Relaxed structures: Pd5Au2Zn2

Films of Pd5Au2Zn2 with (010) faces were cut to different thicknesses. Each has the bulk's composition, and bare surfaces. Indices refer to the conventional cell of the ordered crystal (C2/m). The in-plane lattice was held at the bulk's, and all atoms relaxed.

The (010) surface of Pd5Au2Zn2 (C2/m), 4.0 Å film, relaxed in r2SCAN:
18
Lattice="11.4877 0.016 0 -1.0789 5.9087 0 0 0 14.987" pbc="T T F"
Pd 5.204 2.962 6.335
Au 7.901 2.42 6.385
Au 2.508 3.505 6.385
Pd 4.133 0.407 6.487
Pd 6.275 5.518 6.487
Zn 1.546 0.901 6.628
Zn 8.863 5.024 6.628
Pd 10.562 1.635 6.697
Pd -0.153 4.289 6.697
Pd 6.131 1.343 8.29
Pd 4.278 4.582 8.29
Zn 3.658 2.062 8.359
Zn 6.751 3.863 8.359
Pd 1.071 2.555 8.5
Pd 9.338 3.369 8.5
Au 8.791 0.559 8.602
Au 1.618 5.366 8.602
Pd 0 0 8.652

The (010) surface of Pd5Au2Zn2 (C2/m), 4.0 Å film, relaxed in PBEsol:
18
Lattice="11.3908 -0.0002 0 -1.0781 5.8799 0 0 0 14.987" pbc="T T F"
Au 7.825 2.366 6.427
Pd 5.156 2.94 6.405
Au 2.487 3.514 6.427
Pd 4.195 0.381 6.53
Pd 6.118 5.498 6.53
Zn 1.583 0.908 6.606
Pd 10.482 1.607 6.638
Pd -0.169 4.273 6.638
Zn 8.73 4.972 6.606
Pd 6.065 1.333 8.35
Pd 4.248 4.547 8.35
Zn 3.573 2.032 8.381
Zn 6.739 3.848 8.381
Pd 0.962 2.558 8.457
Pd 9.351 3.321 8.457
Pd 0 0 8.582
Au 8.722 0.574 8.56
Au 1.591 5.306 8.56

The (010) surface of Pd5Au2Zn2 (C2/m), 6.0 Å film, relaxed in r2SCAN:
27
Lattice="11.4877 0.016 0 -1.0789 5.9087 0 0 0 16.974" pbc="T T F"
Zn 1.583 0.934 6.533
Pd 10.563 1.605 6.474
Au 7.876 2.491 6.49
Pd 5.204 2.962 6.51
Au 2.533 3.434 6.49
Pd -0.154 4.32 6.474
Zn 8.826 4.99 6.533
Pd 4.171 0.42 6.551
Pd 6.238 5.505 6.551
Pd 0 0 8.487
Au 8.865 0.659 8.487
Pd 6.183 1.286 8.487
Zn 3.698 2.041 8.487
Pd 0.824 2.563 8.487
Pd 9.585 3.362 8.487
Zn 6.711 3.884 8.487
Pd 4.225 4.639 8.487
Au 1.544 5.266 8.487
Pd 4.171 0.42 10.423
Zn 1.583 0.934 10.442
Zn 8.826 4.99 10.442
Pd 6.238 5.505 10.423
Pd 10.563 1.605 10.5
Au 7.876 2.491 10.484
Pd 5.204 2.962 10.464
Au 2.533 3.434 10.484
Pd -0.154 4.32 10.5

The (010) surface of Pd5Au2Zn2 (C2/m), 6.0 Å film, relaxed in PBEsol:
27
Lattice="11.3908 -0.0002 0 -1.0781 5.8799 0 0 0 16.974" pbc="T T F"
Zn 1.597 0.93 6.536
Pd 10.475 1.597 6.514
Au 7.809 2.431 6.503
Pd 5.156 2.94 6.534
Au 2.504 3.449 6.503
Pd -0.162 4.283 6.514
Zn 8.716 4.95 6.536
Pd 4.203 0.391 6.572
Pd 6.11 5.489 6.572
Pd 0 0 8.487
Au 8.779 0.632 8.487
Pd 6.114 1.281 8.487
Zn 3.614 2.016 8.487
Pd 0.822 2.546 8.487
Pd 9.491 3.334 8.487
Zn 6.698 3.864 8.487
Pd 4.199 4.598 8.487
Au 1.534 5.248 8.487
Pd 4.203 0.391 10.402
Zn 1.597 0.93 10.438
Pd 5.156 2.94 10.44
Zn 8.716 4.95 10.438
Pd 6.11 5.489 10.402
Pd 10.475 1.597 10.46
Au 7.809 2.431 10.471
Au 2.504 3.449 10.471
Pd -0.162 4.283 10.46

The (010) surface of Pd5Au2Zn2 (C2/m), 7.9 Å film, relaxed in r2SCAN:
36
Lattice="11.4877 0.016 0 -1.0789 5.9087 0 0 0 18.9611" pbc="T T F"
Pd 4.165 0.425 6.501
Zn 1.571 0.944 6.549
Pd 10.565 1.602 6.531
Au 7.894 2.459 6.468
Pd 5.204 2.962 6.46
Au 2.515 3.466 6.468
Pd -0.156 4.323 6.531
Zn 8.838 4.98 6.549
Pd 6.244 5.5 6.501
Pd 6.165 1.292 8.393
Zn 3.65 2.026 8.45
Zn 6.759 3.899 8.45
Pd 4.244 4.633 8.393
Au 8.851 0.578 8.518
Pd 0.855 2.565 8.496
Pd 9.554 3.36 8.496
Au 1.558 5.347 8.518
Pd 0 0 8.565
Au 7.841 2.4 10.443
Pd 5.204 2.962 10.396
Au 2.568 3.524 10.443
Pd 4.35 0.397 10.466
Zn 1.554 0.937 10.511
Zn 8.854 4.988 10.511
Pd 6.059 5.527 10.466
Pd 10.527 1.687 10.568
Pd -0.118 4.238 10.568
Pd 6.127 1.377 12.43
Zn 3.633 2.018 12.412
Zn 6.776 3.907 12.412
Pd 4.282 4.548 12.43
Pd 0 0 12.501
Au 8.798 0.519 12.493
Pd 1.039 2.537 12.46
Pd 9.369 3.387 12.46
Au 1.611 5.405 12.493

The (010) surface of Pd5Au2Zn2 (C2/m), 7.9 Å film, relaxed in PBEsol:
36
Lattice="11.3908 -0.0002 0 -1.0781 5.8799 0 0 0 18.9611" pbc="T T F"
Pd 4.203 0.396 6.543
Au 7.821 2.405 6.5
Pd 5.156 2.94 6.513
Au 2.492 3.475 6.5
Pd 6.11 5.484 6.543
Zn 1.587 0.937 6.555
Pd 10.479 1.594 6.558
Pd -0.166 4.286 6.558
Zn 8.726 4.943 6.555
Pd 6.102 1.28 8.435
Pd 4.211 4.6 8.435
Au 8.769 0.572 8.513
Zn 3.586 2.006 8.466
Pd 0.841 2.55 8.495
Pd 9.472 3.329 8.495
Zn 6.727 3.873 8.466
Au 1.544 5.308 8.513
Pd 0 0 8.551
Au 7.778 2.368 10.448
Pd 5.156 2.94 10.41
Au 2.534 3.512 10.448
Pd 4.315 0.39 10.466
Zn 1.57 0.933 10.495
Pd 10.445 1.66 10.526
Pd -0.133 4.22 10.526
Zn 8.742 4.946 10.495
Pd 5.997 5.49 10.466
Pd 0 0 12.448
Pd 6.068 1.346 12.403
Zn 3.569 2.003 12.406
Pd 0.954 2.544 12.418
Pd 9.359 3.336 12.418
Zn 6.743 3.877 12.406
Pd 4.244 4.534 12.403
Au 8.726 0.535 12.461
Au 1.586 5.345 12.461
